Nb2CoAl8 (P4/mmm)

This crystal was built from Zr2CoAl8 (P4/mmm) by replacing Zr by Nb.

Structure relaxed by r2SCAN in our DFT code. Also run on that structure: the hybrid HSE06 (our DFT code). Relaxed separately: PBEsol (our DFT code).

Computing times, on virtual CPUs of a shared AMD EPYC server
Method | k-points | One run
r2SCAN (our DFT code) | 8×8×3 | 27 s on 1 CPU
PBEsol (our DFT code) | 8×8×3 | 19 s on 1 CPU
OFR2 (VASP) | 8×8×3 | not given
SCAN (VASP) | 8×8×3 | not given
HSE06 (our DFT code) | 8×8×3 | 52 s on 4 CPUs
HISS+SOC (our DFT code) | 8×8×3 | 2.9 min on 12 CPUs
One run is the wall time to compute the 11-atom cell from scratch, at fixed geometry with those k-points, plus any analysis of its bands, orbitals and charges, which differs between methods.

The properties listed below are for a state with no moment on Co. The resistivity is only the part that phonons cause in a perfect, ordered crystal, by the Boltzmann equation with harmonic phonons and no thermal expansion. In tests, half of 74 compounds measured 1.1 to 2 times r2SCAN's value, or 1.2 to 2.1 times PBEsol's, in part from their defects. A quarter measured more, carbides often several times as much, and a few about a third less than was computed. The mean over directions is the inverse of the mean conductivity, and is near a polycrystal's value. HSE06 tends to make a metal's bands too wide and its moments too large, so a GGA is often nearer to measurement. The density of states is a broadened average over interpolated bands, and can be 20% or more from the value at the Fermi level itself.

data_Nb2CoAl8
_symmetry_space_group_name_H-M 'P4/mmm'
_symmetry_Int_Tables_number 123
_cell_length_a 4.019
_cell_length_b 4.019
_cell_length_c 10.466
_cell_angle_alpha 90
_cell_angle_beta 90
_cell_angle_gamma 90
loop_
_atom_site_label
_atom_site_fract_x
_atom_site_fract_y
_atom_site_fract_z
Al1 0 0.5 0.5
Al2 0.5 0.5 0.3123
Al3 0 0.5 0.1237
Co1 0 0 0
Nb1 0 0 0.3136

Property | r2SCAN | HSE06 | PBEsol
Formation energy (eV/atom) | −0.357 | n/a | −0.334
Volume per atom (Å³) | 15.37 | n/a | 15.28
Resistivity from phonons at 300 K (mean over directions), in μΩ cm | 33.3 | n/a | 37.9
Bulk modulus (GPa) | n/a | n/a | 131
Density of states within 0.4 eV of E_F (states/eV per atom) | 0.46 | 0.40 | 0.52

It has no band gap in r2SCAN, and the states at the Fermi level are mainly Nb d and Al p. It has none in HSE06 or HISS+SOC either.

At 0 K, r2SCAN finds no imaginary vibration in a supercell of 198 atoms.